Relaxed structures: CoPtNi2Al2

In CoPtNi2Al2, one Co atom in 4 was replaced by Cu, Zn or Ru. All runs used one cell of 24 atoms, in which the atoms and the lattice relaxed.

CoPtNi2Al2 (P4mm), spin-polarized, relaxed in r2SCAN:
{"group": "P4mm", "cell": {"a": 2.851, "c": 8.991}, "sites": [["Al", "1b", 0.5, 0.5, 0.1757], ["Al", "1b", 0.5, 0.5, 0.4981], ["Co", "1a", 0, 0, 0.014], ["Ni", "1a", 0, 0, 0.3348], ["Ni", "1a", 0, 0, 0.6434], ["Pt", "1b", 0.5, 0.5, 0.834]]}

CoPtNi2Al2 (P4mm), spin-polarized, relaxed in PBEsol:
{"group": "P4mm", "cell": {"a": 2.817, "c": 9.066}, "sites": [["Al", "1a", 0, 0, 0.1722], ["Al", "1a", 0, 0, 0.4971], ["Co", "1b", 0.5, 0.5, 0.0167], ["Ni", "1b", 0.5, 0.5, 0.3342], ["Ni", "1b", 0.5, 0.5, 0.6455], ["Pt", "1a", 0, 0, 0.8343]]}

Cu substituting for Co in CoPtNi2Al2 (P4mm), 1 in 4, spin-polarized, relaxed in r2SCAN:
{"group": "I4mm", "cell": {"a": 5.76, "c": 17.726}, "sites": [["Al", "8c", 0.2457, 0.2457, 0.4122], ["Al", "8c", 0.2489, 0.2489, 0.7506], ["Co", "2a", 0, 0, 0.4925], ["Co", "4b", 0, 0.5, 0.4932], ["Cu", "2a", 0, 0, 0.9912], ["Ni", "2a", 0, 0, 0.1791], ["Ni", "2a", 0, 0, 0.3311], ["Ni", "2a", 0, 0, 0.6773], ["Ni", "2a", 0, 0, 0.8345], ["Ni", "4b", 0, 0.5, 0.1783], ["Ni", "4b", 0, 0.5, 0.3331], ["Pt", "8c", 0.2492, 0.2492, 0.0835]]}

Cu substituting for Co in CoPtNi2Al2 (P4mm), 1 in 4, spin-polarized, relaxed in PBEsol:
{"group": "I4mm", "cell": {"a": 5.673, "c": 17.958}, "sites": [["Al", "8c", 0.2485, 0.2485, 0.4139], ["Al", "8c", 0.25, 0.25, 0.751], ["Co", "2a", 0, 0, 0.4921], ["Co", "4b", 0, 0.5, 0.4903], ["Cu", "2a", 0, 0, 0.9934], ["Ni", "2a", 0, 0, 0.1766], ["Ni", "2a", 0, 0, 0.3317], ["Ni", "2a", 0, 0, 0.6778], ["Ni", "2a", 0, 0, 0.8324], ["Ni", "4b", 0, 0.5, 0.1775], ["Ni", "4b", 0, 0.5, 0.3335], ["Pt", "8c", 0.2482, 0.2482, 0.5835]]}

Zn substituting for Co in CoPtNi2Al2 (P4mm), 1 in 4, spin-polarized, relaxed in r2SCAN (doubtful: the result may have an error that comes from the set-up or the analysis):
{"group": "I4mm", "cell": {"a": 5.732, "c": 17.993}, "sites": [["Al", "8c", 0.2459, 0.2459, 0.4106], ["Al", "8c", 0.2497, 0.2497, 0.2503], ["Co", "2a", 0, 0, 0.4916], ["Co", "4b", 0, 0.5, 0.4915], ["Ni", "2a", 0, 0, 0.1776], ["Ni", "2a", 0, 0, 0.3302], ["Ni", "2a", 0, 0, 0.68], ["Ni", "2a", 0, 0, 0.8326], ["Ni", "4b", 0, 0.5, 0.1785], ["Ni", "4b", 0, 0.5, 0.3327], ["Pt", "8c", 0.2452, 0.2452, 0.5843], ["Zn", "2a", 0, 0, 0.0018]]}

Zn substituting for Co in CoPtNi2Al2 (P4mm), 1 in 4, spin-polarized, relaxed in PBEsol (doubtful: the result may have an error that comes from the set-up or the analysis):
{"group": "I4mm", "cell": {"a": 5.672, "c": 18.108}, "sites": [["Al", "8c", 0.2468, 0.2468, 0.4122], ["Al", "8c", 0.2494, 0.2494, 0.2508], ["Co", "2a", 0, 0, 0.4905], ["Co", "4b", 0, 0.5, 0.4892], ["Ni", "2a", 0, 0, 0.176], ["Ni", "2a", 0, 0, 0.3304], ["Ni", "2a", 0, 0, 0.6794], ["Ni", "2a", 0, 0, 0.8319], ["Ni", "4b", 0, 0.5, 0.1778], ["Ni", "4b", 0, 0.5, 0.3332], ["Pt", "8c", 0.2443, 0.2443, 0.5842], ["Zn", "2a", 0, 0, 0.0022]]}

Ru substituting for Co in CoPtNi2Al2 (P4mm), 1 in 4, spin-polarized, relaxed in r2SCAN (doubtful: the result may have an error that comes from the set-up or the analysis):
{"group": "I4mm", "cell": {"a": 5.609, "c": 18.809}, "sites": [["Al", "8c", 0.2472, 0.2472, 0.41], ["Al", "8c", 0.2493, 0.2493, 0.2516], ["Co", "2a", 0, 0, 0.4934], ["Co", "4b", 0, 0.5, 0.495], ["Ni", "2a", 0, 0, 0.1781], ["Ni", "2a", 0, 0, 0.3323], ["Ni", "2a", 0, 0, 0.6799], ["Ni", "2a", 0, 0, 0.8322], ["Ni", "4b", 0, 0.5, 0.1784], ["Ni", "4b", 0, 0.5, 0.3295], ["Pt", "8c", 0.2479, 0.2479, 0.5858], ["Ru", "2a", 0, 0, 0.9887]]}

Ru substituting for Co in CoPtNi2Al2 (P4mm), 1 in 4, spin-polarized, relaxed in PBEsol (doubtful: the result may have an error that comes from the set-up or the analysis):
{"group": "I4mm", "cell": {"a": 5.544, "c": 18.99}, "sites": [["Al", "8c", 0.2461, 0.2461, 0.4115], ["Al", "8c", 0.2498, 0.2498, 0.7517], ["Co", "2a", 0, 0, 0.4934], ["Co", "4b", 0, 0.5, 0.494], ["Ni", "2a", 0, 0, 0.1771], ["Ni", "2a", 0, 0, 0.3316], ["Ni", "2a", 0, 0, 0.6778], ["Ni", "2a", 0, 0, 0.8333], ["Ni", "4b", 0, 0.5, 0.1772], ["Ni", "4b", 0, 0.5, 0.3303], ["Pt", "8c", 0.2479, 0.2479, 0.585], ["Ru", "2a", 0, 0, 0.9905]]}
